Relaxed structures: AlB3N4

In AlB3N4 at 1.5 GPa, every Al atom was replaced by Sc, In or Sb. Each began in the structure of AlB3N4, and the atoms and the lattice relaxed at 1.5 GPa within its symmetry.

ScB3N4 (Pmm2), at 1.5 GPa, relaxed in rev-vdW-DF2 (VASP):
{"group": "Pmm2", "cell": {"a": 2.634, "b": 5.481, "c": 10.042}, "sites": [["B", "1a", 0, 0, 0.0445], ["B", "1a", 0, 0, 0.4702], ["B", "1b", 0, 0.5, 0.2871], ["B", "1b", 0, 0.5, 0.8559], ["B", "1c", 0.5, 0, 0.2579], ["B", "1d", 0.5, 0.5, 0.0718], ["N", "1a", 0, 0, 0.3272], ["N", "1a", 0, 0, 0.9019], ["N", "1b", 0, 0.5, 0.1403], ["N", "1b", 0, 0.5, 0.7092], ["N", "1c", 0.5, 0, 0.1147], ["N", "1c", 0.5, 0, 0.543], ["N", "1d", 0.5, 0.5, 0.356], ["N", "1d", 0.5, 0.5, 0.9254], ["Sc", "1c", 0.5, 0, 0.7661], ["Sc", "1d", 0.5, 0.5, 0.562]]}

InB3N4 (Pmm2), at 1.5 GPa, relaxed in rev-vdW-DF2 (VASP):
{"group": "Pmm2", "cell": {"a": 2.666, "b": 6.031, "c": 9.943}, "sites": [["B", "1a", 0, 0, 0.0441], ["B", "1a", 0, 0, 0.4763], ["B", "1b", 0, 0.5, 0.2853], ["B", "1b", 0, 0.5, 0.8541], ["B", "1c", 0.5, 0, 0.2605], ["B", "1d", 0.5, 0.5, 0.0698], ["In", "1c", 0.5, 0, 0.757], ["In", "1d", 0.5, 0.5, 0.5583], ["N", "1a", 0, 0, 0.3325], ["N", "1a", 0, 0, 0.9038], ["N", "1b", 0, 0.5, 0.1401], ["N", "1b", 0, 0.5, 0.71], ["N", "1c", 0.5, 0, 0.1173], ["N", "1c", 0.5, 0, 0.5466], ["N", "1d", 0.5, 0.5, 0.3528], ["N", "1d", 0.5, 0.5, 0.9249]]}

SbB3N4 (Pmm2), at 1.5 GPa, relaxed in rev-vdW-DF2 (VASP):
{"group": "Pmm2", "cell": {"a": 2.621, "b": 5.539, "c": 10.995}, "sites": [["B", "1a", 0, 0, 0.0461], ["B", "1a", 0, 0, 0.4386], ["B", "1b", 0, 0.5, 0.2814], ["B", "1b", 0, 0.5, 0.8887], ["B", "1c", 0.5, 0, 0.242], ["B", "1d", 0.5, 0.5, 0.0858], ["N", "1a", 0, 0, 0.3056], ["N", "1a", 0, 0, 0.9164], ["N", "1b", 0, 0.5, 0.1492], ["N", "1b", 0, 0.5, 0.7568], ["N", "1c", 0.5, 0, 0.1102], ["N", "1c", 0.5, 0, 0.5021], ["N", "1d", 0.5, 0.5, 0.3436], ["N", "1d", 0.5, 0.5, 0.954], ["Sb", "1c", 0.5, 0, 0.7788], ["Sb", "1d", 0.5, 0.5, 0.5341]]}
